Relaxed structures: In3GaAl2N6

In In3GaAl2N6, every Ga atom was replaced by B, Sc or Y. Each began in the structure of In3GaAl2N6, and the atoms and the lattice relaxed within its symmetry.

In3BAl2N6 (Cm), unstable to distortion according to a learned potential, relaxed in PBE (VASP):
{"group": "Cm", "cell": {"a": 12.065, "b": 3.269, "c": 7.724, "beta": 103.81}, "sites": [["Al", "2a", 0.1156, 0, 0.247], ["Al", "2a", 0.2665, 0.5, 0.5509], ["B", "2a", 0.0398, 0, 0.5901], ["In", "2a", 0.214, 0.5, 0.9331], ["In", "2a", 0.3962, 0, 0.2961], ["In", "2a", 0.4558, 0, 0.8704], ["N", "2a", 0.0085, 0, 0.3906], ["N", "2a", 0.0974, 0.5, 0.1115], ["N", "2a", 0.1288, 0.5, 0.6518], ["N", "2a", 0.2548, 0, 0.4211], ["N", "2a", 0.3258, 0, 0.0144], ["N", "2a", 0.4369, 0.5, 0.683]]}

In3ScAl2N6 (Cm), relaxed in PBE (VASP):
{"group": "Cm", "cell": {"a": 12.562, "b": 3.407, "c": 8.056, "beta": 105.2}, "sites": [["Al", "2a", 0.1123, 0, 0.2311], ["Al", "2a", 0.273, 0.5, 0.5528], ["In", "2a", 0.2178, 0.5, 0.9466], ["In", "2a", 0.3885, 0, 0.2895], ["In", "2a", 0.4439, 0, 0.8829], ["N", "2a", 0.0978, 0.5, 0.1007], ["N", "2a", 0.1589, 0.5, 0.6695], ["N", "2a", 0.2505, 0, 0.4163], ["N", "2a", 0.319, 0, 0.0189], ["N", "2a", 0.42, 0.5, 0.7059], ["N", "2a", 0.4967, 0.5, 0.342], ["Sc", "2a", 0.0616, 0, 0.6036]]}

In3YAl2N6 (Cm), relaxed in PBE (VASP):
{"group": "Cm", "cell": {"a": 12.756, "b": 3.459, "c": 8.159, "beta": 105.28}, "sites": [["Al", "2a", 0.1118, 0, 0.2266], ["Al", "2a", 0.2756, 0.5, 0.5555], ["In", "2a", 0.2193, 0.5, 0.95], ["In", "2a", 0.3864, 0, 0.2851], ["In", "2a", 0.4411, 0, 0.8877], ["N", "2a", 0.0981, 0.5, 0.0983], ["N", "2a", 0.169, 0.5, 0.6767], ["N", "2a", 0.2501, 0, 0.4157], ["N", "2a", 0.3166, 0, 0.0194], ["N", "2a", 0.4168, 0.5, 0.715], ["N", "2a", 0.4927, 0.5, 0.3262], ["Y", "2a", 0.0626, 0, 0.6037]]}

In3ScAl2N6 (Cm), held on the lattice of In3GaAl2N6, relaxed in PBE (VASP):
{"group": "Cm", "cell": {"a": 12.383, "b": 3.347, "c": 8.028, "beta": 105.12}, "sites": [["Al", "2a", 0.1122, 0, 0.2309], ["Al", "2a", 0.2733, 0.5, 0.5525], ["In", "2a", 0.2169, 0.5, 0.9455], ["In", "2a", 0.3874, 0, 0.2892], ["In", "2a", 0.4444, 0, 0.8834], ["N", "2a", 0.0977, 0.5, 0.1008], ["N", "2a", 0.1599, 0.5, 0.6707], ["N", "2a", 0.2501, 0, 0.4163], ["N", "2a", 0.3197, 0, 0.0198], ["N", "2a", 0.4203, 0.5, 0.7058], ["N", "2a", 0.4967, 0.5, 0.3422], ["Sc", "2a", 0.0614, 0, 0.6027]]}
